Relaxed structures: Mg2SnSiN4

One point defect at a time was put into Mg2SnSiN4: Mg vacancy (site 1 of 2); Mg vacancy (site 2 of 2); Mg interstitial. The perfect cell has 32 atoms. Its lattice was held, and the atoms relaxed.

A neutral Mg vacancy (site 1 of 2) in Mg2SnSiN4 (I-4), 32-atom cell, spin-polarized, relaxed in LDA (VASP):
{"group": "I-4", "cell": {"a": 6.604, "c": 17.514}, "sites": [["Mg", "2b", 0, 0, 0.5], ["Mg", "2c", 0, 0.5, 0.25], ["Mg", "2d", 0, 0.5, 0.75], ["Mg", "8g", 0.2486, 0.7494, 0.3742], ["N", "8g", 0.0008, 0.7797, 0.1937], ["N", "8g", 0.0014, 0.2793, 0.4427], ["N", "8g", 0.0018, 0.7809, 0.6943], ["N", "8g", 0.0021, 0.6947, 0.9377], ["Si", "4e", 0, 0, 0.2498], ["Si", "4f", 0, 0.5, 0.0031], ["Sn", "8g", 0.2486, 0.2491, 0.8747]]}

A neutral Mg vacancy (site 2 of 2) in Mg2SnSiN4 (I-4), 32-atom cell, spin-polarized, relaxed in LDA (VASP):
{"group": "I-4", "cell": {"a": 6.604, "c": 17.514}, "sites": [["Mg", "2a", 0, 0, 0], ["Mg", "2b", 0, 0, 0.5], ["Mg", "2c", 0, 0.5, 0.25], ["Mg", "8g", 0.2489, 0.2499, 0.8744], ["N", "8g", 0.028, 0.7455, 0.4334], ["N", "8g", 0.029, 0.2516, 0.181], ["N", "8g", 0.0294, 0.2273, 0.6753], ["N", "8g", 0.0311, 0.7518, 0.9303], ["Si", "8g", 0.2457, 0.7458, 0.3763], ["Sn", "4e", 0, 0, 0.2472], ["Sn", "4f", 0, 0.5, 0.5029]]}

A neutral Mg interstitial in Mg2SnSiN4 (I-4), 32-atom cell, relaxed in LDA (VASP):
33
Lattice="4.6699 0 4.6699 -4.6699 0 4.6699 0 -8.757 4.6699" pbc="T T T"
Sn 0.071 -1.709 2.235
N 1.274 -0.684 3.546
N -1.014 -3.331 3.637
Si -0.001 -4.287 4.737
Mg -2.406 -2.204 4.747
Mg 2.338 -2.06 4.689
N -3.262 -3.977 5.466
N -0.863 -5.454 5.656
N 1.018 -3.271 5.707
N 1.319 -7.782 5.944
N 3.23 -0.703 5.973
N -1.365 -0.933 6.053
Mg -0.057 -6.758 6.94
Mg -4.543 -4.16 6.903
Si -2.445 -8.606 7.046
Mg -2.014 -4.448 6.995
Mg 2.185 -4.299 7.019
Sn 0.002 -2.073 7.015
Si 2.326 -8.646 7.085
N -1.411 -7.675 8.106
N 3.326 -7.649 8.089
N 0.931 -5.508 8.068
N 1.273 -0.908 8.071
N -3.612 -5.229 8.295
N -0.95 -3.317 8.341
Si 0.099 -4.459 9.152
Mg 4.623 -8.674 9.322
Mg -0.092 -8.62 9.44
Sn -2.396 -6.477 9.4
Sn 2.255 -6.407 9.365
N -1.019 -5.28 10.36
N 1.234 -7.61 10.686
Mg -0.053 -6.618 11.737
